Relaxed structures: HfZrSi

In HfZrSi, every Zr atom was replaced by Sc, Ti, Nb or Ta. Each began in the structure of HfZrSi, and the atoms and the lattice relaxed within its symmetry.

HfZrSi (Ima2), relaxed in BEEF-vdW (VASP):
{"group": "Ima2", "cell": {"a": 5.246, "b": 6.599, "c": 6.599}, "sites": [["Hf", "4b", 0.25, 0.6575, 0.0921], ["Si", "4a", 0, 0, 0.2503], ["Zr", "4b", 0.25, 0.1579, 0.9075]]}

HfZrSi (Ima2), relaxed in r2SCAN+SOC (our DFT code):
{"group": "Ima2", "cell": {"a": 5.234, "b": 6.591, "c": 6.59}, "sites": [["Hf", "4b", 0.25, 0.6572, 0.0924], ["Si", "4a", 0, 0, 0.2507], ["Zr", "4b", 0.25, 0.1572, 0.9069]]}

HfScSi (Ima2), relaxed in PBEsol (our DFT code):
{"group": "Ima2", "cell": {"a": 5.199, "b": 6.554, "c": 6.586}, "sites": [["Hf", "4b", 0.25, 0.6609, 0.0886], ["Sc", "4b", 0.25, 0.1554, 0.9076], ["Si", "4a", 0, 0, 0.2539]]}

HfScSi (Ima2), relaxed in BEEF-vdW (VASP):
{"group": "Ima2", "cell": {"a": 5.234, "b": 6.616, "c": 6.644}, "sites": [["Hf", "4b", 0.25, 0.6607, 0.0887], ["Sc", "4b", 0.25, 0.1559, 0.908], ["Si", "4a", 0, 0, 0.2534]]}

HfScSi (Ima2), relaxed in HSE06 (our DFT code):
{"group": "Ima2", "cell": {"a": 5.214, "b": 6.652, "c": 6.677}, "sites": [["Hf", "4b", 0.25, 0.6596, 0.0898], ["Sc", "4b", 0.25, 0.1539, 0.9067], ["Si", "4a", 0, 0, 0.2535]]}

HfTiSi (Ima2), relaxed in BEEF-vdW (VASP):
{"group": "Ima2", "cell": {"a": 5.071, "b": 6.388, "c": 6.356}, "sites": [["Hf", "4b", 0.25, 0.6525, 0.0972], ["Si", "4a", 0, 0, 0.2445], ["Ti", "4b", 0.25, 0.16, 0.9084]]}

HfTiSi (Ima2), relaxed in HSE06 (our DFT code):
{"group": "Ima2", "cell": {"a": 5.038, "b": 6.385, "c": 6.356}, "sites": [["Hf", "4b", 0.25, 0.6525, 0.0977], ["Si", "4a", 0, 0, 0.2447], ["Ti", "4b", 0.25, 0.1582, 0.9076]]}

HfNbSi (Ima2), relaxed in BEEF-vdW (VASP):
{"group": "Ima2", "cell": {"a": 5.17, "b": 6.374, "c": 6.347}, "sites": [["Hf", "4b", 0.25, 0.656, 0.0928], ["Nb", "4b", 0.25, 0.1646, 0.9115], ["Si", "4a", 0, 0, 0.2457]]}

HfNbSi (Ima2), relaxed in HSE06 (our DFT code):
{"group": "Ima2", "cell": {"a": 5.149, "b": 6.365, "c": 6.325}, "sites": [["Hf", "4b", 0.25, 0.6566, 0.093], ["Nb", "4b", 0.25, 0.1651, 0.9115], ["Si", "4a", 0, 0, 0.2455]]}

HfTaSi (Ima2), relaxed in BEEF-vdW (VASP):
{"group": "Ima2", "cell": {"a": 5.147, "b": 6.359, "c": 6.347}, "sites": [["Hf", "4b", 0.25, 0.6576, 0.0919], ["Si", "4a", 0, 0, 0.2469], ["Ta", "4b", 0.25, 0.1626, 0.9112]]}

HfTaSi (Ima2), relaxed in r2SCAN+SOC (our DFT code):
{"group": "Ima2", "cell": {"a": 5.125, "b": 6.333, "c": 6.321}, "sites": [["Hf", "4b", 0.25, 0.6575, 0.092], ["Si", "4a", 0, 0, 0.2469], ["Ta", "4b", 0.25, 0.1625, 0.9111]]}

HfTaSi (Ima2), held on the lattice of HfZrSi, relaxed in r2SCAN (our DFT code):
{"group": "Ima2", "cell": {"a": 5.237, "b": 6.592, "c": 6.593}, "sites": [["Hf", "4b", 0.25, 0.6586, 0.0914], ["Si", "4a", 0, 0, 0.2468], ["Ta", "4b", 0.25, 0.1627, 0.9118]]}

HfTaSi (Ima2), held on the lattice of HfZrSi, relaxed in PBEsol (our DFT code):
{"group": "Ima2", "cell": {"a": 5.204, "b": 6.535, "c": 6.535}, "sites": [["Hf", "4b", 0.25, 0.658, 0.0917], ["Si", "4a", 0, 0, 0.2466], ["Ta", "4b", 0.25, 0.1629, 0.9117]]}

HfTaSi (Ima2), held on the lattice of HfZrSi, relaxed in BEEF-vdW (VASP):
{"group": "Ima2", "cell": {"a": 5.246, "b": 6.599, "c": 6.599}, "sites": [["Hf", "4b", 0.25, 0.6584, 0.0915], ["Si", "4a", 0, 0, 0.2469], ["Ta", "4b", 0.25, 0.1626, 0.9117]]}

HfTaSi (Ima2), held on the lattice of HfZrSi, relaxed in HSE06 (our DFT code):
{"group": "Ima2", "cell": {"a": 5.226, "b": 6.602, "c": 6.602}, "sites": [["Hf", "4b", 0.25, 0.6588, 0.0916], ["Si", "4a", 0, 0, 0.2468], ["Ta", "4b", 0.25, 0.162, 0.9116]]}
